Relaxed structures: BaAg2MnS4

Shear strain was applied to BaAg2MnS4 between [001] and [100]. The strain is the decrease of the right angle between them, in hundredths of a radian. Indices refer to the conventional cell of the ordered crystal (I222). Only the atoms relaxed in the strained cells.

BaAg2MnS4 (I222), +0.75% shear strain between [001] and [100], spin-polarized, relaxed in PBEsol (VASP):
{"group": "C2", "cell": {"a": 9.979, "b": 7.118, "c": 6.087, "beta": 127.15}, "sites": [["Ag", "4c", 0.1821, 0.5001, 0.6826], ["Ba", "2b", 0, 0.0008, 0.5], ["Mn", "2a", 0, 0.5, 0], ["S", "4c", 0.1616, 0.6993, 0.3373], ["S", "4c", 0.163, 0.3002, 0.9881]]}

BaAg2MnS4 (I222), +1.5% shear strain between [001] and [100], spin-polarized, relaxed in PBEsol (VASP):
{"group": "C2", "cell": {"a": 9.943, "b": 7.118, "c": 6.087, "beta": 126.88}, "sites": [["Ag", "4c", 0.1821, 0.5003, 0.6831], ["Ba", "2b", 0, 0.0015, 0.5], ["Mn", "2a", 0, 0.4999, 0], ["S", "4c", 0.1609, 0.699, 0.337], ["S", "4c", 0.1636, 0.2999, 0.9892]]}

BaAg2MnS4 (I222), +2.25% shear strain between [001] and [100], spin-polarized, relaxed in PBEsol (VASP):
{"group": "C2", "cell": {"a": 9.907, "b": 7.118, "c": 6.087, "beta": 126.61}, "sites": [["Ag", "4c", 0.1821, 0.5004, 0.6836], ["Ba", "2b", 0, 0.0024, 0.5], ["Mn", "2a", 0, 0.4998, 0], ["S", "4c", 0.1601, 0.6988, 0.3367], ["S", "4c", 0.1644, 0.2997, 0.9903]]}
